Relaxed structures: MgGeN2

Biaxial strain was applied to MgGeN2 in the (110) plane. Positive strain is tensile. Indices refer to the conventional cell of the ordered crystal (I-42d). The atoms and the rest of the lattice relaxed, so that the only stress is the imposed one.

MgGeN2 (I-42d), -1.2% biaxial strain in the (110) plane, relaxed in r2SCAN (VASP):
{"group": "Fdd2", "cell": {"a": 6.534, "b": 6.674, "c": 8.474}, "sites": [["Ge", "8a", 0, 0, 0.7505], ["Mg", "8a", 0, 0, 0.2517], ["N", "16b", 0.0181, 0.2308, 0.8739]]}

MgGeN2 (I-42d), -1.2% biaxial strain in the (110) plane, relaxed in PBEsol (Quantum ESPRESSO):
{"group": "Fdd2", "cell": {"a": 6.564, "b": 6.708, "c": 8.435}, "sites": [["Ge", "8a", 0, 0, 0.7505], ["Mg", "8a", 0, 0, 0.2519], ["N", "16b", 0.0184, 0.2304, 0.8738]]}

MgGeN2 (I-42d), -2.4% biaxial strain in the (110) plane, relaxed in r2SCAN (VASP):
{"group": "Fdd2", "cell": {"a": 6.455, "b": 6.74, "c": 8.371}, "sites": [["Ge", "8a", 0, 0, 0.751], ["Mg", "8a", 0, 0, 0.2538], ["N", "16b", 0.0172, 0.2305, 0.8726]]}

MgGeN2 (I-42d), -2.4% biaxial strain in the (110) plane, relaxed in PBEsol (Quantum ESPRESSO):
{"group": "Fdd2", "cell": {"a": 6.485, "b": 6.778, "c": 8.333}, "sites": [["Ge", "8a", 0, 0, 0.7489], ["Mg", "8a", 0, 0, 0.2459], ["N", "16b", 0.0175, 0.2698, 0.1276]]}

MgGeN2 (I-42d), -3.6% biaxial strain in the (110) plane, relaxed in r2SCAN (VASP):
{"group": "Fdd2", "cell": {"a": 6.375, "b": 6.812, "c": 8.268}, "sites": [["Ge", "8a", 0, 0, 0.7484], ["Mg", "8a", 0, 0, 0.2437], ["N", "16b", 0.0163, 0.2698, 0.129]]}

MgGeN2 (I-42d), -3.6% biaxial strain in the (110) plane, relaxed in PBEsol (Quantum ESPRESSO):
{"group": "Fdd2", "cell": {"a": 6.405, "b": 6.853, "c": 8.23}, "sites": [["Ge", "8a", 0, 0, 0.7483], ["Mg", "8a", 0, 0, 0.2432], ["N", "16b", 0.0165, 0.2701, 0.1293]]}

MgGeN2 (I-42d), -3.6% biaxial strain in the (110) plane, relaxed in LDA (VASP):
{"group": "Fdd2", "cell": {"a": 6.344, "b": 6.789, "c": 8.186}, "sites": [["Ge", "8a", 0, 0, 0.7518], ["Mg", "8a", 0, 0, 0.2567], ["N", "16b", 0.0162, 0.2303, 0.8707]]}

MgGeN2 (I-42d), -3.6% biaxial strain in the (110) plane, relaxed in WC (SIESTA):
{"group": "Fdd2", "cell": {"a": 6.449, "b": 6.898, "c": 8.299}, "sites": [["Ge", "8a", 0, 0, 0.7519], ["Mg", "8a", 0, 0, 0.2564], ["N", "16b", 0.0158, 0.2309, 0.8708]]}

MgGeN2 (I-42d), -3.6% biaxial strain in the (110) plane, other dimensions held, relaxed in r2SCAN (VASP):
{"group": "Fdd2", "cell": {"a": 6.375, "b": 6.613, "c": 8.268}, "sites": [["Ge", "8a", 0, 0, 0.7491], ["Mg", "8a", 0, 0, 0.2463], ["N", "16b", 0.0161, 0.2681, 0.1273]]}

MgGeN2 (I-42d), -3.6% biaxial strain in the (110) plane, other dimensions held, relaxed in PBEsol (Quantum ESPRESSO):
{"group": "Fdd2", "cell": {"a": 6.405, "b": 6.644, "c": 8.23}, "sites": [["Ge", "8a", 0, 0, 0.7491], ["Mg", "8a", 0, 0, 0.2461], ["N", "16b", 0.0163, 0.2683, 0.1274]]}
